Relaxed structures: C10H16O5

In C10H16O5 at 2 GPa, every C atom was replaced by Si or Ge. Each began in the structure of C10H16O5, and the atoms and the lattice relaxed at 2 GPa within its symmetry.

C10H16O5 (P1), at 2 GPa, relaxed in HSE06+D3 (VASP):
31
Lattice="5.6609 -0.1235 -0.1815 2.1215 5.9207 -0.0707 1.9159 1.2664 6.6477" pbc="T T T"
H 3.74 1.598 -0.109
H 2.485 3.717 0.002
H 6.086 2.439 0.087
C 5.224 3.096 0.184
C 4.013 2.333 0.648
H 4.594 5.783 0.753
C 2.865 3.277 0.923
O 5.633 4.038 1.163
H 2.05 2.747 1.407
C 4.66 5.002 1.511
H 4.27 1.791 1.556
C 3.296 4.397 1.827
H 2.542 5.192 1.839
C 5.068 5.583 2.854
O 2.458 0.979 3.032
H 5.625 1.477 3.03
H 6.145 5.528 3.023
O 3.461 3.883 3.155
H 6.561 2.89 3.548
C 6.233 1.892 3.83
C 4.249 4.769 3.866
C 1.767 1.14 4.254
O 3.446 5.741 4.519
H 4.83 4.223 4.603
H 5.624 1.957 4.729
H 3.017 2.645 5.104
H 7.681 5.219 5.166
C 2.68 1.642 5.346
H 5.655 6.894 5.376
O 6.848 4.974 5.613
H 2.137 1.654 6.292

Si10H16O5 (P1), at 2 GPa, relaxed in HSE06+D3 (VASP):
31
Lattice="6.8829 -0.0699 -0.0049 2.6565 6.7323 0.3123 2.6182 1.831 8.2273" pbc="T T T"
H 7.069 0.42 0.199
H 2.703 4.341 0.591
Si 4.934 2.22 0.758
H 2.912 0.375 0.993
O 6.828 4.873 1.205
Si 3.157 3.41 1.653
H 5.541 1.346 1.793
H 2.004 2.602 2.108
Si 5.95 5.925 2.113
Si 3.994 5.029 3.063
H 9.903 6.082 3.107
H 6.879 2.245 3.389
O 3.578 1.467 4.081
H 7.906 4.298 4.141
Si 6.864 6.664 4.133
H 8.319 6.678 4.338
Si 7.534 2.914 4.536
O 4.384 4.611 4.632
Si 2.471 1.723 5.285
Si 5.352 5.578 5.549
H 6.563 2.973 5.652
O 4.458 6.947 5.907
H 9.593 6.488 6.351
H 5.687 4.884 6.795
O 8.825 6.141 6.837
H 4.702 3.139 7.145
Si 3.666 2.099 7.248
H 6.982 7.513 7.701
H 7.18 3.197 7.833
H 10.498 4.83 8.164
Si 9.213 5.535 8.304

Si10H16O5 (P1), at 2 GPa, relaxed in rVV10 (our DFT code):
31
Lattice="6.7952 -0.1446 -0.0149 2.549 6.6767 0.2662 2.5526 1.7433 8.2358" pbc="T T T"
H 7.014 0.432 0.225
H 2.607 4.226 0.57
Si 4.847 2.093 0.707
H 2.877 0.271 1.01
O 6.76 4.737 1.179
Si 3.036 3.252 1.617
H 5.505 1.263 1.762
H 1.859 2.432 2.022
Si 5.839 5.778 2.101
Si 3.858 4.881 3.045
H 9.684 5.88 3.045
H 6.704 2.143 3.394
O 3.549 1.453 4.071
H 7.764 4.217 4.071
Si 6.745 6.565 4.123
H 8.211 6.612 4.319
Si 7.387 2.84 4.518
O 4.227 4.49 4.653
Si 2.433 1.734 5.294
Si 5.206 5.496 5.561
H 6.431 2.945 5.655
O 4.285 6.885 5.881
H 9.319 6.395 6.279
H 5.535 4.811 6.825
O 8.542 6.06 6.787
H 4.762 2.976 7.213
Si 3.626 2.03 7.294
H 6.702 7.324 7.719
H 7.056 2.932 7.807
H 10.303 4.68 7.948
Si 9.016 5.363 8.215

Si10H16O5 (P1), at 2 GPa, relaxed in r2SCAN+D3(BJ) (our DFT code):
31
Lattice="6.767 -0.1486 -0.0151 2.5331 6.6138 0.2358 2.5395 1.6911 8.1646" pbc="T T T"
H 7.016 0.396 0.234
H 2.611 4.186 0.558
Si 4.824 2.041 0.703
H 2.828 0.251 1.025
O 6.705 4.689 1.115
Si 3.022 3.203 1.593
H 5.474 1.229 1.765
H 1.843 2.395 1.984
Si 5.803 5.696 2.054
Si 3.851 4.804 3.019
H 9.671 5.805 3.007
H 6.666 2.169 3.367
O 3.498 1.422 4.027
H 7.787 4.197 4.019
Si 6.69 6.502 4.059
H 8.145 6.565 4.264
Si 7.375 2.844 4.478
O 4.211 4.428 4.609
Si 2.404 1.694 5.243
Si 5.172 5.437 5.495
H 6.427 2.984 5.604
O 4.249 6.805 5.793
H 9.243 6.243 6.187
O 8.497 5.883 6.694
H 5.515 4.78 6.761
H 4.742 2.92 7.131
Si 3.616 1.975 7.217
H 6.685 7.212 7.57
H 7.027 2.814 7.754
H 10.252 4.568 7.876
Si 8.968 5.244 8.124

Ge10H16O5 (P1), at 2 GPa, relaxed in HSE06+D3 (VASP):
31
Lattice="6.8556 -0.2698 0.0212 2.4433 6.8871 0.2116 2.5978 1.6794 8.4326" pbc="T T T"
H 7.022 0.225 0.271
H 2.611 4.183 0.473
Ge 4.873 2.033 0.731
H 3.011 0.103 0.938
O 6.921 4.738 1.274
Ge 2.987 3.217 1.598
H 5.577 1.191 1.793
H 1.783 2.362 1.957
Ge 5.827 5.859 2.109
Ge 3.785 4.918 3.056
H 9.633 5.806 3.153
H 6.794 2.251 3.421
O 3.521 1.477 4.072
Ge 6.729 6.736 4.165
H 8.217 6.867 4.435
H 7.76 4.26 4.539
Ge 7.356 2.799 4.72
O 4.199 4.474 4.747
Ge 2.4 1.777 5.435
Ge 5.207 5.616 5.67
H 6.304 2.691 5.813
O 4.117 7.023 5.954
H 9.293 6.477 6.489
H 5.546 4.918 6.972
O 8.502 6.181 6.988
Ge 3.666 1.958 7.477
H 4.768 2.999 7.451
H 6.711 7.451 7.762
H 7.146 2.812 7.977
H 10.418 4.653 7.967
Ge 9.102 5.288 8.392

Ge10H16O5 (P1), at 2 GPa, relaxed in rVV10 (our DFT code):
31
Lattice="6.7848 -0.3058 -0.0041 2.3807 6.8674 0.2136 2.5313 1.6763 8.4573" pbc="T T T"
H 6.947 0.245 0.28
H 2.511 4.136 0.479
Ge 4.789 1.963 0.706
O 6.913 4.684 1.244
H 5.346 6.925 1.152
Ge 2.864 3.132 1.605
H 5.563 1.163 1.78
H 1.634 2.26 1.929
Ge 5.764 5.789 2.121
Ge 3.681 4.85 3.088
H 9.469 5.742 3.156
H 6.626 2.242 3.372
O 3.527 1.519 4.035
Ge 6.692 6.716 4.185
H 8.202 6.883 4.438
H 7.583 4.28 4.501
Ge 7.198 2.793 4.687
O 4.095 4.401 4.827
Ge 2.382 1.845 5.435
Ge 5.139 5.603 5.728
H 6.16 2.664 5.815
O 4.001 7.031 5.969
H 9.106 6.484 6.445
O 8.29 6.213 6.947
H 5.473 4.899 7.055
Ge 3.62 1.959 7.542
H 4.78 2.967 7.526
H 10.246 4.614 7.831
H 6.528 7.387 7.855
H 7.045 2.686 7.977
Ge 8.936 5.248 8.338

Ge10H16O5 (P1), at 2 GPa, relaxed in r2SCAN+D3(BJ) (our DFT code):
31
Lattice="6.7725 -0.3003 -0.0012 2.379 6.7981 0.1889 2.5296 1.6318 8.3681" pbc="T T T"
H 6.943 0.206 0.265
H 2.534 4.104 0.466
Ge 4.791 1.957 0.694
H 5.333 6.848 1.131
O 6.861 4.636 1.231
Ge 2.898 3.113 1.571
H 5.519 1.145 1.76
H 1.69 2.251 1.898
Ge 5.741 5.727 2.085
Ge 3.701 4.795 3.036
H 9.485 5.671 3.095
H 6.656 2.225 3.34
O 3.476 1.469 4.015
Ge 6.632 6.637 4.124
H 8.118 6.797 4.387
H 7.624 4.218 4.46
Ge 7.223 2.758 4.642
O 4.101 4.363 4.74
Ge 2.353 1.779 5.381
Ge 5.116 5.531 5.637
H 6.174 2.647 5.733
O 4 6.932 5.882
H 9.097 6.367 6.386
H 5.464 4.844 6.942
O 8.303 6.09 6.892
Ge 3.598 1.917 7.431
H 4.725 2.928 7.425
H 6.534 7.305 7.686
H 10.227 4.535 7.786
H 7.025 2.655 7.895
Ge 8.929 5.162 8.268
